Cubic Dy3Ni6Ga2 from first principles

The starting structure is Materials Project mp-1191661.

Method
VASP relaxed the atoms and the lattice in PBE, with PBE PAW potentials (Ni_pv, Ga_d, Dy_3), a 520 eV cutoff, Gaussian smearing of 0.1 eV and 4×4×4 k-points along the computed cell's own vectors. The spins are collinear and spin–orbit coupling is left out, so no moment has an orbital part. An atom's moment is the part within a sphere round it, so the atoms' moments needn't add up to the cell's.

Computing times, on virtual CPUs of a shared Intel Xeon server
Method | k-points | Work | Runs | Total CPU time
PBE (VASP) | 4×4×4 | 1 cell of 22 atoms, relaxed | 4 | 3.6 h
A total includes any relaxation, mostly from another method's geometry, and further runs for band edges, spin states, other properties or references, whose cells and meshes can differ.

The 4f electrons of Dy are frozen in the core, as in Dy³⁺, so no computed moment includes theirs. By Hund's rules the free ion has 10 μB, from spin and orbit together, and a crystal's field can lower that. The PBE formation energy is against the pure elements, each relaxed by the same method, and has no fitted corrections. In a test on known compounds, such values lay typically 0.05 eV per atom from measured enthalpies, and over 0.18 in one case of ten. It doesn't show whether the crystal is stable against other compounds.

Results
Property | Method and value
Net spin moment of the 22-atom cell, without the 4f electrons of Dy | PBE gives 0.00 μB
Formation energy | PBE gives −0.556 eV/atom
Volume | PBE gives 15.88 Å³ per atom

In PBE the state given has no atom with a moment of 0.1 μB or more, and no gap or one of under 0.1 eV. Its spins started with sizes of 1.5 μB on Ni. The crystal was first relaxed from a start with parallel spins, and two other patterns of signs were then tried at that geometry. Both ended with much the same moments as the first. An order that wasn't tried may lie lower. The relaxation kept the symmetry of the atoms and their starting spins. Any distortions of under 0.02 Å were then averaged out.

Structure
The crystal is cubic, Im-3m (No. 229), with a = 8.874 Å. These and the sites are of the conventional cell, and the computed one has 22 atoms.

Element | Site | Position | Spin moment in PBE, without the 4f electrons of Dy (μB)
Ni | 24h | 0, 0.3368, 0.3368 | 0.00
Ga | 8c | 1/4, 1/4, 1/4 | 0.00
Dy | 12e | 0, 0, 0.2907 | 0.00